Computed properties of CrMoO6 (P4/mmm)

CrMoO6 was built from WMoO6 (P4/mmm; itself made from WO3 by substitution) by replacing W by Cr.

We optimised the atoms and lattice with plane-wave PBEsol in VASP, keeping the symmetry. For comparison we relaxed it with the machine-learned potential PET-OMAD-S.

Computing times, on virtual CPUs of a shared server
Method | k-points | One run
PBEsol (VASP) | 10×10×5 | 4.1 min on 1 CPU
r2SCAN (VASP) | 10×10×5 | 6.1 min on 2 CPUs
PET-OMAD-S | n/a | under 1 s on 1 CPU
One run is the wall time to compute the 8-atom cell from scratch, at fixed geometry with those k-points, plus any analysis of its bands, orbitals and charges, which differs between methods.

A machine-learned potential finds that this structure, once disturbed, distorts and gains at least 159 meV per atom. The density of states is a broadened average over interpolated bands, and can be 20% or more from the value at the Fermi level itself. The properties listed below are for a state with no moment on Cr.

data_CrMoO6
_symmetry_space_group_name_H-M 'P4/mmm'
_symmetry_Int_Tables_number 123
_cell_length_a 3.708
_cell_length_b 3.708
_cell_length_c 7.353
_cell_angle_alpha 90
_cell_angle_beta 90
_cell_angle_gamma 90
loop_
_atom_site_label
_atom_site_fract_x
_atom_site_fract_y
_atom_site_fract_z
O1 0 0.5 0
O2 0 0 0.2426
O3 0 0.5 0.5
Mo1 0 0 0.5
Cr1 0 0 0

Formation energy (eV/atom): PBEsol gives −1.598
Volume per atom (Å³): PBEsol gives 12.63, PET-OMAD-S gives 12.61
Bulk modulus (GPa): PET-OMAD-S gives 210
Density of states at E_F (states/eV per atom): PBEsol gives 0.47
Highest phonon at Γ (cm⁻¹): PET-OMAD-S gives 818

It has no band gap in PBEsol, and the states at the Fermi level are mainly O p and Cr d.

At 0 K, local-orbital PBE in the program SIESTA finds it unstable, with imaginary vibration at the zone centre (down to 508i cm⁻¹).